La3ScP4 (Pm-3m)

This crystal was modelled from LaP (Fm-3m) by replacing 25% of the La by Sc in an ordered pattern.

VASP relaxed the cell in PBEsol, with PBE PAW potentials (P, Sc_sv, La), a 450 eV cutoff, Gaussian smearing of 0.1 eV. A copy was also relaxed with the machine-learned potential PET-OMAD-S.

Computing times, on virtual CPUs of a shared Intel Xeon server
Method | k-points | One run
PBEsol (VASP) | 6×6×6 | 94 s on 1 CPU
PET-OMAD-S | n/a | under 1 s on 1 CPU
One run is the wall time to compute the 8-atom cell from scratch, at fixed geometry with those k-points, plus any analysis of its bands, orbitals and charges, which differs between methods.

A machine-learned potential finds that this structure, once disturbed, distorts and gains at least 7 meV per atom. The formation energy's elemental references include orthorhombic P.

Cubic, Pm-3m (No. 221), with a = 5.835 Å
P 1b (1/2, 1/2, 1/2), 3d (0, 0, 1/2)
Sc 1a (0, 0, 0)
La 3c (0, 1/2, 1/2)

La has 6 P at 2.92 Å; Sc has 6 P at 2.92 Å.

At 0 K, PBEsol finds it unstable, with imaginary vibration at the zone centre (down to 77i cm⁻¹).

Formation energy (eV/atom): PBEsol gives −1.434
Volume per atom (Å³): PBEsol gives 24.83, PET-OMAD-S gives 25.14
Bulk modulus (GPa): PBEsol gives 80, PET-OMAD-S gives 63
Shear modulus (GPa): PBEsol gives 47, PET-OMAD-S gives 24
Debye temperature from elasticity (K): PBEsol gives 351, PET-OMAD-S gives 256

It has no band gap in PBEsol. LDA in the program GPAW has no result, as it didn't converge within the allowed steps.